Relaxed structures: Ti2C

In Ti2C, every Ti atom was replaced by V, Zr, Hf or Ta. Each began in the structure of Ti2C, and the atoms and the lattice relaxed within its symmetry.

Ti2C (P-3m1), relaxed in LDA (GPAW):
{"group": "P-3m1", "cell": {"a": 3.006, "c": 4.824}, "sites": [["C", "1a", 0, 0, 0], ["Ti", "2d", "1/3", "2/3", 0.2386]]}

Ti2C (P-3m1), relaxed in OFR2 (VASP):
{"group": "P-3m1", "cell": {"a": 3.048, "c": 4.886}, "sites": [["C", "1a", 0, 0, 0], ["Ti", "2d", "1/3", "2/3", 0.2387]]}

Ti2C (P-3m1), relaxed in HSEsol (our DFT code):
{"group": "P-3m1", "cell": {"a": 3.021, "c": 4.868}, "sites": [["C", "1a", 0, 0, 0], ["Ti", "2d", "1/3", "2/3", 0.2353]]}

V2C (P-3m1), relaxed in r2SCAN (our DFT code):
{"group": "P-3m1", "cell": {"a": 2.877, "c": 4.502}, "sites": [["C", "1a", 0, 0, 0], ["V", "2d", "1/3", "2/3", 0.2543]]}

V2C (P-3m1), relaxed in OFR2 (VASP):
{"group": "P-3m1", "cell": {"a": 2.871, "c": 4.491}, "sites": [["C", "1a", 0, 0, 0], ["V", "2d", "1/3", "2/3", 0.2561]]}

V2C (P-3m1), relaxed in HSEsol (our DFT code):
{"group": "P-3m1", "cell": {"a": 2.835, "c": 4.434}, "sites": [["C", "1a", 0, 0, 0], ["V", "2d", "1/3", "2/3", 0.2554]]}

V2C (P-3m1), relaxed in HSE06 (our DFT code):
{"group": "P-3m1", "cell": {"a": 2.853, "c": 4.462}, "sites": [["C", "1a", 0, 0, 0], ["V", "2d", "1/3", "2/3", 0.2551]]}

Zr2C (P-3m1), relaxed in OFR2 (VASP):
{"group": "P-3m1", "cell": {"a": 3.312, "c": 5.41}, "sites": [["C", "1a", 0, 0, 0], ["Zr", "2d", "1/3", "2/3", 0.2348]]}

Zr2C (P-3m1), relaxed in HSEsol (our DFT code):
{"group": "P-3m1", "cell": {"a": 3.295, "c": 5.412}, "sites": [["C", "1a", 0, 0, 0], ["Zr", "2d", "1/3", "2/3", 0.2312]]}

Hf2C (P-3m1), relaxed in OFR2 (VASP):
{"group": "P-3m1", "cell": {"a": 3.259, "c": 5.27}, "sites": [["C", "1a", 0, 0, 0], ["Hf", "2d", "1/3", "2/3", 0.2392]]}

Hf2C (P-3m1), relaxed in HSEsol (our DFT code):
{"group": "P-3m1", "cell": {"a": 3.26, "c": 5.287}, "sites": [["C", "1a", 0, 0, 0], ["Hf", "2d", "1/3", "2/3", 0.2356]]}

Ta2C (P-3m1), relaxed in r2SCAN (our DFT code):
{"group": "P-3m1", "cell": {"a": 3.11, "c": 4.943}, "sites": [["C", "1a", 0, 0, 0], ["Ta", "2d", "1/3", "2/3", 0.2534]]}

Ta2C (P-3m1), relaxed in LDA (GPAW):
{"group": "P-3m1", "cell": {"a": 3.075, "c": 4.889}, "sites": [["C", "1a", 0, 0, 0], ["Ta", "2d", "1/3", "2/3", 0.2529]]}

Ta2C (P-3m1), relaxed in OFR2 (VASP):
{"group": "P-3m1", "cell": {"a": 3.105, "c": 4.931}, "sites": [["C", "1a", 0, 0, 0], ["Ta", "2d", "1/3", "2/3", 0.2547]]}

Ta2C (P-3m1), relaxed in HSEsol (our DFT code):
{"group": "P-3m1", "cell": {"a": 3.088, "c": 4.913}, "sites": [["C", "1a", 0, 0, 0], ["Ta", "2d", "1/3", "2/3", 0.2523]]}

Ta2C (P-3m1), relaxed in HSE06 (our DFT code):
{"group": "P-3m1", "cell": {"a": 3.105, "c": 4.938}, "sites": [["C", "1a", 0, 0, 0], ["Ta", "2d", "1/3", "2/3", 0.252]]}

Zr2C (P-3m1), held on the lattice of Ti2C, relaxed in r2SCAN (our DFT code):
{"group": "P-3m1", "cell": {"a": 3.059, "c": 4.915}, "sites": [["C", "1a", 0, 0, 0], ["Zr", "2d", "1/3", "2/3", 0.2601]]}

Zr2C (P-3m1), held on the lattice of Ti2C, relaxed in PBEsol (our DFT code):
{"group": "P-3m1", "cell": {"a": 3.032, "c": 4.877}, "sites": [["C", "1a", 0, 0, 0], ["Zr", "2d", "1/3", "2/3", 0.2613]]}

Zr2C (P-3m1), held on the lattice of Ti2C, relaxed in OFR2 (VASP):
{"group": "P-3m1", "cell": {"a": 3.048, "c": 4.886}, "sites": [["C", "1a", 0, 0, 0], ["Zr", "2d", "1/3", "2/3", 0.262]]}

Zr2C (P-3m1), held on the lattice of Ti2C, relaxed in HSEsol (our DFT code):
{"group": "P-3m1", "cell": {"a": 3.021, "c": 4.869}, "sites": [["C", "1a", 0, 0, 0], ["Zr", "2d", "1/3", "2/3", 0.2597]]}

Zr2C (P-3m1), held on the lattice of Ti2C, relaxed in HSE06 (our DFT code):
{"group": "P-3m1", "cell": {"a": 3.041, "c": 4.903}, "sites": [["C", "1a", 0, 0, 0], ["Zr", "2d", "1/3", "2/3", 0.258]]}
